Relaxed structures: ZrTiO4

A uniaxial stress strained ZrTiO4 along [100]. Positive strain is tensile. Indices refer to the conventional cell of the ordered crystal (Pc). The atoms and the rest of the lattice relaxed, so that the only stress is the imposed one.

ZrTiO4 (Pc), -0.75% uniaxial strain along [100], relaxed in PBEsol (VASP):
{"group": "Pc", "cell": {"a": 4.914, "b": 4.971, "c": 5.349, "beta": 96.24}, "sites": [["O", "2a", 0.0483, 0.0457, 0.3905], ["O", "2a", 0.4319, 0.4407, 0.4058], ["O", "2a", 0.5555, 0.0502, 0.0485], ["O", "2a", 0.9203, 0.4536, 0.6373], ["Ti", "2a", 0.7542, 0.2788, 0.3015], ["Zr", "2a", 0.2897, 0.2167, 0.7166]]}

ZrTiO4 (Pc), +0.75% uniaxial strain along [100], relaxed in PBEsol (VASP):
{"group": "Pc", "cell": {"a": 4.988, "b": 4.941, "c": 5.333, "beta": 96.62}, "sites": [["O", "2a", 0.0481, 0.045, 0.3901], ["O", "2a", 0.4331, 0.44, 0.4048], ["O", "2a", 0.5548, 0.0492, 0.0484], ["O", "2a", 0.9203, 0.4549, 0.6376], ["Ti", "2a", 0.7545, 0.2782, 0.3035], ["Zr", "2a", 0.2893, 0.2167, 0.7157]]}

ZrTiO4 (Pc), +1.5% uniaxial strain along [100], relaxed in PBEsol (VASP):
{"group": "Pc", "cell": {"a": 5.025, "b": 4.927, "c": 5.326, "beta": 96.82}, "sites": [["O", "2a", 0.0481, 0.0448, 0.3897], ["O", "2a", 0.4335, 0.4396, 0.4042], ["O", "2a", 0.5545, 0.0489, 0.0484], ["O", "2a", 0.9201, 0.4553, 0.6379], ["Ti", "2a", 0.7548, 0.278, 0.3046], ["Zr", "2a", 0.2892, 0.2166, 0.7152]]}

ZrTiO4 (Pc), +1.5% uniaxial strain along [100], other dimensions held, relaxed in PBEsol (VASP):
{"group": "Pc", "cell": {"a": 5.025, "b": 4.956, "c": 5.341, "beta": 96.52}, "sites": [["O", "2a", 0.0489, 0.047, 0.3886], ["O", "2a", 0.4343, 0.4408, 0.4048], ["O", "2a", 0.5535, 0.0494, 0.0499], ["O", "2a", 0.9199, 0.4548, 0.638], ["Ti", "2a", 0.7546, 0.2786, 0.3035], ["Zr", "2a", 0.2888, 0.2168, 0.7153]]}
